Crystal record: Mg2RuAg (P4/mmm)

This crystal was built from Mg2RhCu (P4/mmm) by replacing Rh by Ru, then replacing Cu by Ag.

How was it computed?
Structure relaxed by r2SCAN in our DFT code. Relaxed separately: the hybrid HSE06 (our DFT code) and PBEsol (our DFT code).

Computing times, on virtual CPUs of a shared AMD EPYC server
Method | k-points | One run
r2SCAN (our DFT code) | 10×10×12 | 35 s on 1 CPU
r2SCAN (VASP) | 10×10×12 | not given
PBEsol (our DFT code) | 10×10×12 | 21 s on 1 CPU
r2SCAN+SOC (VASP) | 10×10×12 | not given
rMS-RPBEl (VASP) | 10×10×12 | not given
HSE06 (our DFT code) | 10×10×11 | 26 s on 8 CPUs
HSE12s (our DFT code) | 10×10×11 | 25 s on 8 CPUs
RPA@r2SCAN (VASP) | n/a | not given
One run is the wall time to compute the 4-atom cell from scratch, at fixed geometry with those k-points, plus any analysis of its bands, orbitals and charges, which differs between methods. The RPA's time for a cell covers about twenty starts of its program, on the primitive cell and several k-meshes, which count as one run.

HSE06 tends to make a metal's bands too wide and its moments too large, so a GGA is often nearer to measurement. The density of states is a broadened average over interpolated bands, and can be 20% or more from the value at the Fermi level itself.

Where are the atoms?
The crystal is tetragonal (P4/mmm). Its primitive cell in extended XYZ format, in Å:
4
Lattice="0 -3.0534 3.0534 0 3.0534 3.0534 -3.4476 0 0" pbc="T T T"
Mg -1.724 1.527 1.527
Mg -1.724 -1.527 1.527
Ag 0 0 3.053
Ru 0 0 0

What does the calculation predict?
Property | Method and value
Formation energy (eV/atom) | r2SCAN gives −0.044, HSE06 gives −0.083, PBEsol gives −0.023
Volume per atom (Å³) | r2SCAN gives 16.07, HSE06 gives 16.08, PBEsol gives 15.87
Bulk modulus (GPa) | HSE06 gives 101, PBEsol gives 104
Density of states within 0.4 eV of E_F (states/eV per atom) | r2SCAN gives 0.48, HSE06 gives 0.34, PBEsol gives 0.53
Shear modulus (GPa) | HSE06 gives 56, PBEsol gives 54
Debye temperature from elasticity (K) | HSE06 gives 381, PBEsol gives 375

It has no band gap in r2SCAN, and the states at the Fermi level are mainly Ru d. It has none in HSE06 or HSE12s either.

What is known of its stability?
At 0 K, PBEsol finds no imaginary vibration at the zone centre. The RPA's numerical error is about 5 meV per atom in a crystal with a clear gap and 15 in one without, or at times three times that, so it doesn't resolve smaller differences. In RPA@r2SCAN (VASP), at the r2SCAN geometry, this crystal's formation energy from the elements is −0.050 eV/atom.